Relaxed structures: ZnSe

The amount of As in ZnSe was varied, by putting it in place of one Se atom in cells of 36, 16 and 8 atoms. In each cell the atoms and the lattice relaxed.

As substituting for Se in ZnSe (P63mc), 5.56% As, spin-polarized, relaxed in PBEsol:
{"group": "R3m", "cell": {"a": 11.917, "c": 19.609}, "sites": [["As", "3a", 0, 0, 0.0135], ["Se", "3a", 0, 0, 0.3471], ["Se", "3a", 0, 0, 0.6799], ["Se", "9b", 0.2216, 0.1108, 0.8462], ["Se", "9b", 0.2217, 0.4435, 0.8476], ["Se", "9b", 0.2221, 0.4441, 0.1801], ["Se", "18c", 0.0001, 0.3342, 0.3472], ["Zn", "3a", 0, 0, 0.2222], ["Zn", "3a", 0, 0, 0.5552], ["Zn", "3a", 0, 0, 0.8924], ["Zn", "9b", 0.2162, 0.1081, 0.0557], ["Zn", "9b", 0.2219, 0.4438, 0.0552], ["Zn", "9b", 0.222, 0.4441, 0.3888], ["Zn", "18c", 0.0009, 0.3337, 0.556]]}

As substituting for Se in ZnSe (P63mc), 12.5% As, relaxed in PBEsol:
16
Lattice="-3.9507 -0.002 -6.5921 3.9507 -0.002 -6.5921 3.9507 -6.842 -0.0021" pbc="T T T"
As 3.951 -4.558 -10.752
Se 1.994 -1.142 -10.723
Zn 2.02 -5.685 -9.873
Zn 0 -2.28 -9.912
Se 0 -2.285 -7.464
Se 1.966 -5.705 -7.437
Se 5.936 -5.705 -7.437
Se 3.951 -2.273 -7.401
Zn 3.951 -4.575 -6.586
Zn -1.956 -1.139 -6.581
Zn 1.956 -1.139 -6.581
Zn 0 -4.552 -6.537
Se 3.951 -4.577 -4.134
Se 1.957 -1.14 -4.131
Zn 1.93 -5.683 -3.281
Zn 0 -2.332 -3.251

As substituting for Se in ZnSe (P63mc), 25% As, relaxed in PBEsol:
8
Lattice="3.9267 0 0 -1.9634 3.4006 0 0 0 13.3036" pbc="T T T"
Zn 0 2.267 0.013
As 0 2.267 2.422
Zn 1.963 1.134 3.394
Se 1.963 1.134 5.831
Zn 0 2.267 6.695
Se 0 2.267 9.129
Zn 1.963 1.134 9.989
Se 1.963 1.134 12.414
